Relaxed structures: Hf2GeSiO8

In Hf2GeSiO8, every Hf atom was replaced by Ti, Zr or Sn. Each began in the structure of Hf2GeSiO8, and the atoms and the lattice relaxed within its symmetry.

Ti2GeSiO8 (I-4), held on the lattice of Hf2GeSiO8, relaxed in r2SCAN (VASP):
{"group": "I-4", "cell": {"a": 4.78, "c": 10.449}, "sites": [["Ge", "2a", 0, 0, 0], ["O", "8g", 0.1846, 0.7141, 0.0765], ["O", "8g", 0.1867, 0.2483, 0.6762], ["Si", "2d", 0, 0.5, 0.75], ["Ti", "2b", 0, 0, 0.5], ["Ti", "2c", 0, 0.5, 0.25]]}

Ti2GeSiO8 (I-4), held on the lattice of Hf2GeSiO8, relaxed in PBEsol (VASP):
{"group": "I-4", "cell": {"a": 4.779, "c": 10.405}, "sites": [["Ge", "2a", 0, 0, 0], ["O", "8g", 0.1859, 0.7134, 0.0776], ["O", "8g", 0.1882, 0.247, 0.6752], ["Si", "2d", 0, 0.5, 0.75], ["Ti", "2b", 0, 0, 0.5], ["Ti", "2c", 0, 0.5, 0.25]]}
